Orthorhombic La3LuCo4Sn2 from first principles

La3LuCo4Sn2 was derived from La2Ni2Sn (P4/mbm) by replacing 25% of the La by Lu in an ordered pattern, then replacing Ni by Co.

VASP relaxed the cell in PBEsol, with PBE PAW potentials (Co, Sn_d, La, Lu), a 500 eV cutoff, Gaussian smearing of 0.1 eV. A copy was also relaxed with the machine-learned potential PET-OMat-S.

Computing times, on virtual CPUs of a shared Intel Xeon server
Method | k-points | One run
PBEsol (VASP) | 4×4×8 | 3.9 min on 12 CPUs
PET-OMat-S | n/a | under 1 s on 1 CPU
One run is the wall time to compute the 10-atom cell from scratch, at fixed geometry with those k-points, plus any analysis of its bands, orbitals and charges, which differs between methods.

The density of states is a broadened average over interpolated bands, and can be 20% or more from the value at the Fermi level itself. The spins were started parallel, and another order may lie lower.

The crystal is orthorhombic (Amm2). Its primitive cell in POSCAR format:
La3LuCo4Sn2
1.0
7.1367 0.0534 0
0.0534 7.1367 0
0 0 3.9725
Co Sn Lu La
4 2 1 3
Direct
0.3847 0.8847 0.5
0.6116 0.1116 0.5
0.1191 0.3969 0.5
0.8969 0.6191 0.5
0.0075 0.986 0.5
0.486 0.5075 0.5
0.1799 0.6799 0
0.8171 0.3171 0
0.315 0.1824 0
0.6824 0.815 0

Property | Method and value
Formation energy (eV/atom) | PBEsol gives −0.322, PET-OMat-S gives −0.310
Spin moment per atom (μB) | PBEsol gives 0.12
Volume per atom (Å³) | PBEsol gives 20.23, PET-OMat-S gives 21.57
Bulk modulus (GPa) | PET-OMat-S gives 68
Density of states at E_F (states/eV per atom) | PBEsol gives 0.89

It has no band gap in PBEsol, and the states at the Fermi level are mainly Co d.

At 0 K, PET-OMat-S finds no imaginary vibration in a supercell of 20 atoms.